Relaxed structures: MnHgF2

Biaxial strain was applied to MnHgF2 in the (001) plane. Positive strain is tensile. Indices refer to the conventional cell of the ordered crystal (C2/m). The atoms and the rest of the lattice relaxed, so that the only stress is the imposed one.

MnHgF2 (C2/m), +1% biaxial strain in the (001) plane, spin-polarized, relaxed in PBEsol (GPAW):
{"group": "C2/m", "cell": {"a": 15.658, "b": 3.333, "c": 5.822, "beta": 98.1}, "sites": [["F", "4i", 0.0594, 0, 0.8552], ["F", "4i", 0.0594, 0.5, 0.3552], ["Hg", "4i", 0.25, 0, 0.25], ["Mn", "2b", 0, 0.5, 0], ["Mn", "2c", 0, 0, 0.5]]}

MnHgF2 (C2/m), +2% biaxial strain in the (001) plane, spin-polarized, relaxed in PBEsol (GPAW):
{"group": "C2/m", "cell": {"a": 5.88, "b": 3.366, "c": 7.845, "beta": 103.56}, "sites": [["F", "4i", 0.2043, 0, 0.6179], ["Hg", "2a", 0, 0, 0], ["Mn", "2d", 0, 0.5, 0.5]]}

MnHgF2 (C2/m), +3% biaxial strain in the (001) plane, spin-polarized, relaxed in PBEsol (GPAW):
{"group": "C2/m", "cell": {"a": 5.937, "b": 3.399, "c": 7.732, "beta": 103.92}, "sites": [["F", "4i", 0.204, 0, 0.6169], ["Hg", "2a", 0, 0, 0], ["Mn", "2d", 0, 0.5, 0.5]]}

MnHgF2 (C2/m), +3% biaxial strain in the (001) plane, other dimensions held, spin-polarized, relaxed in PBEsol (GPAW):
{"group": "C2/m", "cell": {"a": 15.899, "b": 3.399, "c": 5.937, "beta": 98.21}, "sites": [["F", "4i", 0.0562, 0.5, 0.3542], ["F", "4i", 0.0562, 0, 0.8542], ["Hg", "4i", 0.25, 0, 0.25], ["Mn", "2b", 0, 0.5, 0], ["Mn", "2c", 0, 0, 0.5]]}
